Relaxed structures: Ta5Ti2C7

The amount of Zr in Ta5Ti2C7 was varied, by putting it in place of one Ti atom in cells of 42 and 28 atoms. In each cell the atoms and the lattice relaxed.

Ta5Ti2C7 (R-3m), relaxed in PBEsol:
{"group": "R-3m", "cell": {"a": 3.116, "c": 53.29}, "sites": [["C", "3b", 0, 0, 0.5], ["C", "6c", 0, 0, 0.0726], ["C", "6c", 0, 0, 0.2128], ["C", "6c", 0, 0, 0.3575], ["Ta", "3a", 0, 0, 0], ["Ta", "6c", 0, 0, 0.285], ["Ta", "6c", 0, 0, 0.4303], ["Ti", "6c", 0, 0, 0.144]]}

Zr substituting for Ti in Ta5Ti2C7 (R-3m), 16.7% Zr, relaxed in r2SCAN:
42
Lattice="-0.0002 5.4474 -0.0003 4.7173 2.7236 -0.0005 -1.571 -0.907 -17.9622" pbc="T T T"
C 1.574 0.909 -16.683
C 0 3.633 -16.683
C 3.146 3.631 -16.683
Ta 0.003 0.002 -15.385
Ta 1.572 2.725 -15.386
Ta 3.145 5.446 -15.386
C 0.001 1.816 -14.096
C 3.146 1.816 -14.105
C 1.573 4.54 -14.096
Ta 1.567 0.905 -12.803
Ta 0.005 3.629 -12.803
Ta 3.145 3.638 -12.804
C 0.033 0.019 -11.539
C 1.54 2.743 -11.539
C 3.145 5.41 -11.539
Ti 0.001 1.816 -10.193
Zr 3.146 1.816 -10.208
Ti 1.574 4.54 -10.193
C 1.528 0.882 -8.933
C 0.046 3.606 -8.933
C 3.146 3.684 -8.933
Ti 0.006 0.003 -7.706
Ti 1.568 2.727 -7.706
Ti 3.145 5.442 -7.706
C 0.001 1.816 -6.443
C 3.146 1.816 -6.438
C 1.573 4.54 -6.443
Ta 1.574 0.909 -5.187
Ta 0 3.632 -5.187
Ta 3.145 3.631 -5.187
C 0 0 -3.882
C 1.574 2.724 -3.882
C 3.146 5.448 -3.882
Ta 0.001 1.817 -2.589
Ta 3.146 1.817 -2.588
Ta 1.574 4.54 -2.589
C 1.573 0.908 -1.3
C 0 3.632 -1.3
C 3.145 3.632 -1.3
Ta -0.001 0 -0.012
Ta 1.572 2.723 -0.013
Ta 3.144 5.447 -0.014

Zr substituting for Ti in Ta5Ti2C7 (R-3m), 16.7% Zr, relaxed in PBEsol:
42
Lattice="-0.0003 5.4165 -0.0004 4.6904 2.708 -0.0008 -1.5612 -0.9014 -17.8516" pbc="T T T"
C 1.566 0.904 -16.578
C 0.001 3.612 -16.578
C 3.129 3.611 -16.578
Ta 0.002 0.001 -15.288
Ta 1.564 2.709 -15.289
Ta 3.128 5.416 -15.289
C 0.001 1.806 -14.003
C 3.128 1.806 -14.011
C 1.565 4.514 -14.003
Ta 1.562 0.902 -12.716
Ta 0.003 3.61 -12.717
Ta 3.127 3.614 -12.717
C 0.034 0.02 -11.454
C 1.531 2.728 -11.454
C 3.128 5.378 -11.454
Ti 0.002 1.806 -10.13
Zr 3.128 1.806 -10.14
Ti 1.565 4.515 -10.131
C 1.52 0.878 -8.876
C 0.046 3.586 -8.876
C 3.128 3.663 -8.877
Ti 0.004 0.002 -7.661
Ti 1.562 2.71 -7.661
Ti 3.128 5.414 -7.661
C 0.001 1.806 -6.418
C 3.128 1.806 -6.414
C 1.565 4.514 -6.418
Ta 1.564 0.903 -5.162
Ta 0.001 3.611 -5.163
Ta 3.128 3.612 -5.163
C 0.001 0 -3.865
C 1.565 2.709 -3.866
C 3.128 5.417 -3.866
Ta 0.001 1.807 -2.577
Ta 3.129 1.806 -2.576
Ta 1.565 4.514 -2.577
C 1.564 0.903 -1.294
C 0 3.611 -1.294
C 3.127 3.611 -1.295
Ta -0.001 0 -0.012
Ta 1.563 2.708 -0.013
Ta 3.126 5.416 -0.013

Zr substituting for Ti in Ta5Ti2C7 (R-3m), 25% Zr, relaxed in r2SCAN:
28
Lattice="1.5753 2.7286 0 -1.5753 2.7286 0 0 1.819 35.9717" pbc="T T T"
C 0 1.819 1.188
Ta 0 3.638 2.488
C 0 5.457 3.767
Ta 0 1.819 5.066
C 0 3.638 6.322
Zr 0 5.457 7.773
C 0 1.819 9.156
Ti 0 3.638 10.369
C 0 5.457 11.637
Ta 0 1.819 12.887
C 0 3.638 14.193
Ta 0 5.457 15.48
C 0 1.819 16.771
Ta 0 3.638 18.059
C 0 5.457 19.349
Ta 0 1.819 20.64
C 0 3.638 21.928
Ta 0 5.457 23.232
C 0 1.819 24.482
Ti 0 3.638 25.756
C 0 5.457 26.966
Ti 0 1.819 28.179
C 0 3.638 29.451
Ta 0 5.457 30.699
C 0 1.819 32.005
Ta 0 3.638 33.295
C 0 5.457 34.584
Ta 0 1.819 35.869

Zr substituting for Ti in Ta5Ti2C7 (R-3m), 25% Zr, relaxed in PBEsol:
28
Lattice="1.5664 2.713 0 -1.5664 2.713 0 0 1.8087 35.7484" pbc="T T T"
C 0 1.809 1.18
Ta 0 3.617 2.472
C 0 5.426 3.748
Ta 0 1.809 5.039
C 0 3.617 6.293
Zr 0 5.426 7.727
C 0 1.809 9.104
Ti 0 3.617 10.305
C 0 5.426 11.552
Ta 0 1.809 12.803
C 0 3.617 14.1
Ta 0 5.426 15.382
C 0 1.809 16.667
Ta 0 3.617 17.95
C 0 5.426 19.233
Ta 0 1.809 20.517
C 0 3.617 21.802
Ta 0 5.426 23.098
C 0 1.809 24.347
Ti 0 3.617 25.598
C 0 5.426 26.798
Ti 0 1.809 28
C 0 3.617 29.25
Ta 0 5.426 30.498
C 0 1.809 31.796
Ta 0 3.617 33.082
C 0 5.426 34.364
Ta 0 1.809 35.644
